Relaxed structures: N2S3O

Hydrostatic pressure was applied to N2S3O. The atoms and the lattice relaxed at each pressure.

N2S3O (Cc), relaxed in r2SCAN+D3(BJ) (our DFT code):
{"group": "Cc", "cell": {"a": 7.63, "b": 9.074, "c": 7.116, "beta": 116.8}, "sites": [["N", "4a", 0.2587, 0.2169, 0.5537], ["N", "4a", 0.4996, 0.387, 0.5024], ["O", "4a", 0.0253, 0.4797, 0.1836], ["S", "4a", 0.0234, 0.2539, 0.8759], ["S", "4a", 0.3535, 0.3764, 0.6005], ["S", "4a", 0.3666, 0.0838, 0.4902]]}

N2S3O (Cc), relaxed in rVV10 (our DFT code):
{"group": "Cc", "cell": {"a": 7.59, "b": 9.174, "c": 7.079, "beta": 116.97}, "sites": [["N", "4a", 0.2575, 0.2173, 0.5576], ["N", "4a", 0.4997, 0.3883, 0.4988], ["O", "4a", 0.0278, 0.4819, 0.1865], ["S", "4a", 0.0249, 0.2521, 0.8706], ["S", "4a", 0.3532, 0.378, 0.6021], ["S", "4a", 0.364, 0.0831, 0.4906]]}

N2S3O (Cc), relaxed in HSE06+D3(BJ) (our DFT code):
{"group": "Cc", "cell": {"a": 7.593, "b": 9.186, "c": 6.981, "beta": 116.34}, "sites": [["N", "4a", 0.2617, 0.2171, 0.5587], ["N", "4a", 0.4978, 0.3828, 0.4979], ["O", "4a", 0.0258, 0.4769, 0.1868], ["S", "4a", 0.0194, 0.2593, 0.8721], ["S", "4a", 0.3533, 0.3739, 0.5989], ["S", "4a", 0.3692, 0.0861, 0.4917]]}

N2S3O (Cc), relaxed in PBEsol+D3 (SIESTA):
{"group": "Cc", "cell": {"a": 7.369, "b": 8.796, "c": 6.755, "beta": 118.36}, "sites": [["N", "4a", 0.2525, 0.2861, 0.9481], ["N", "4a", 0.4966, 0.3921, 0.4977], ["O", "4a", 0.4612, 0.0127, 0.3026], ["S", "4a", 0.1378, 0.4221, 0.0164], ["S", "4a", 0.15, 0.1184, 0.894], ["S", "4a", 0.4748, 0.2456, 0.6349]]}

N2S3O (Cc), at 2 GPa, relaxed in r2SCAN+D3(BJ) (our DFT code):
{"group": "Cc", "cell": {"a": 7.307, "b": 8.711, "c": 6.912, "beta": 117.04}, "sites": [["N", "4a", 0.0063, 0.1049, 0.0066], ["N", "4a", 0.249, 0.2199, 0.5503], ["O", "4a", 0.0282, 0.4827, 0.1867], ["S", "4a", 0.0296, 0.2503, 0.8737], ["S", "4a", 0.3515, 0.3848, 0.6039], ["S", "4a", 0.3626, 0.0827, 0.485]]}

N2S3O (Cc), at 2 GPa, relaxed in rVV10 (our DFT code):
{"group": "Cc", "cell": {"a": 7.339, "b": 8.858, "c": 6.867, "beta": 117.28}, "sites": [["N", "4a", 0.0046, 0.105, 0.0033], ["N", "4a", 0.2496, 0.2187, 0.5548], ["O", "4a", 0.0312, 0.4847, 0.1892], ["S", "4a", 0.0294, 0.2488, 0.8678], ["S", "4a", 0.3514, 0.3841, 0.6062], ["S", "4a", 0.361, 0.0819, 0.4849]]}

N2S3O (Cc), at 2 GPa, relaxed in HSE06+D3(BJ) (our DFT code):
{"group": "Cc", "cell": {"a": 7.277, "b": 8.767, "c": 6.793, "beta": 116.76}, "sites": [["N", "4a", 0.0045, 0.108, 0.0036], ["N", "4a", 0.2521, 0.2198, 0.555], ["O", "4a", 0.029, 0.4812, 0.1888], ["S", "4a", 0.025, 0.2547, 0.8698], ["S", "4a", 0.3517, 0.3828, 0.6034], ["S", "4a", 0.365, 0.0845, 0.4857]]}

N2S3O (Cc), at 4 GPa, relaxed in r2SCAN+D3(BJ) (our DFT code):
{"group": "Cc", "cell": {"a": 7.112, "b": 8.504, "c": 6.814, "beta": 117.21}, "sites": [["N", "4a", 0.0112, 0.1007, 0.0094], ["N", "4a", 0.2422, 0.2221, 0.547], ["O", "4a", 0.0294, 0.484, 0.1894], ["S", "4a", 0.0343, 0.2491, 0.8735], ["S", "4a", 0.35, 0.3899, 0.6046], ["S", "4a", 0.36, 0.0822, 0.4822]]}

N2S3O (Cc), at 4 GPa, relaxed in rVV10 (our DFT code):
{"group": "Cc", "cell": {"a": 7.181, "b": 8.655, "c": 6.757, "beta": 117.44}, "sites": [["N", "4a", 0.0085, 0.1011, 0.0063], ["N", "4a", 0.2438, 0.2201, 0.5519], ["O", "4a", 0.0329, 0.4858, 0.1918], ["S", "4a", 0.0332, 0.2475, 0.8673], ["S", "4a", 0.3498, 0.3884, 0.6073], ["S", "4a", 0.359, 0.0812, 0.4817]]}

N2S3O (Cc), at 4 GPa, relaxed in HSE06+D3(BJ) (our DFT code):
{"group": "Cc", "cell": {"a": 7.08, "b": 8.522, "c": 6.717, "beta": 117.02}, "sites": [["N", "4a", 0.0098, 0.1029, 0.007], ["N", "4a", 0.2449, 0.2222, 0.5512], ["O", "4a", 0.0303, 0.483, 0.1911], ["S", "4a", 0.0298, 0.2529, 0.8701], ["S", "4a", 0.3504, 0.3887, 0.6042], ["S", "4a", 0.362, 0.0836, 0.4827]]}

N2S3O (Cc), at 8 GPa, relaxed in r2SCAN+D3(BJ) (our DFT code):
{"group": "Cc", "cell": {"a": 6.851, "b": 8.245, "c": 6.696, "beta": 117.46}, "sites": [["N", "4a", 0.0183, 0.0963, 0.013], ["N", "4a", 0.2322, 0.2249, 0.5421], ["O", "4a", 0.031, 0.4848, 0.1937], ["S", "4a", 0.041, 0.2487, 0.8735], ["S", "4a", 0.3482, 0.3961, 0.6051], ["S", "4a", 0.3565, 0.0814, 0.4788]]}

N2S3O (Cc), at 8 GPa, relaxed in rVV10 (our DFT code):
{"group": "Cc", "cell": {"a": 6.975, "b": 8.387, "c": 6.611, "beta": 117.7}, "sites": [["N", "4a", 0.014, 0.0963, 0.0103], ["N", "4a", 0.2356, 0.2217, 0.5474], ["O", "4a", 0.0351, 0.4869, 0.196], ["S", "4a", 0.0384, 0.2465, 0.8667], ["S", "4a", 0.3477, 0.394, 0.6086], ["S", "4a", 0.3565, 0.0802, 0.4772]]}

N2S3O (Cc), at 8 GPa, relaxed in HSE06+D3(BJ) (our DFT code):
{"group": "Cc", "cell": {"a": 6.807, "b": 8.222, "c": 6.634, "beta": 117.35}, "sites": [["N", "4a", 0.0179, 0.0973, 0.0115], ["N", "4a", 0.2342, 0.2257, 0.5452], ["O", "4a", 0.0315, 0.4843, 0.1947], ["S", "4a", 0.0372, 0.2517, 0.8712], ["S", "4a", 0.3487, 0.3964, 0.6044], ["S", "4a", 0.3577, 0.0826, 0.4793]]}

N2S3O (Cc), at 8 GPa, relaxed in PBEsol+D3 (SIESTA):
{"group": "Cc", "cell": {"a": 6.823, "b": 8.163, "c": 6.475, "beta": 118.46}, "sites": [["N", "4a", 0.2725, 0.2787, 0.9571], ["N", "4a", 0.4811, 0.4058, 0.4876], ["O", "4a", 0.4581, 0.0112, 0.2957], ["S", "4a", 0.1464, 0.4222, 0.0268], ["S", "4a", 0.1544, 0.1016, 0.8912], ["S", "4a", 0.4603, 0.2505, 0.6355]]}
